Computed properties of HgPSe3 (C2/m)

This crystal was modelled from ZnNTe3 (C2/m; itself made from ZnPS3 by substitution) by replacing Te by Se, then replacing Zn by Hg, then replacing N by P.

Method
We optimised the atoms and lattice with plane-wave PBE+D3(BJ) in VASP, keeping the symmetry. We then ran r2SCAN (VASP) on the result.

Computing times, on virtual CPUs of a shared server
Method | k-points | One run
PBE+D3(BJ) (VASP) | 6×6×5 | 4.6 min on 2 CPUs
r2SCAN (VASP) | 6×6×5 | 4.5 min on 6 CPUs
One run is the wall time to compute the 10-atom cell from scratch, at fixed geometry with those k-points, plus any analysis of its bands, orbitals and charges, which differs between methods.

A machine-learned potential finds that this structure, once disturbed, distorts and gains at least 18 meV per atom. Spin-orbit coupling is left out of the properties listed below, though the crystal holds Hg. The formation energy's elemental references include orthorhombic P.

Structure
Monoclinic, C2/m (No. 12), with a = 6.607 Å, b = 11.352 Å, c = 7.050 Å, β = 108.6°
P 4i (0.048, 0, 0.172)
Hg 4g (0, 0.3234, 0)
Se 8j (0.237, 0.1594, 0.282), 4i (0.251, 0, 0.749)

Hg has 6 Se at 2.81 to 3.03 Å.

Properties
Band gap (eV): PBE+D3(BJ) gives 0.05, r2SCAN gives 0.39
Formation energy (eV/atom): PBE+D3(BJ) gives −0.092
Volume per atom (Å³): PBE+D3(BJ) gives 25.06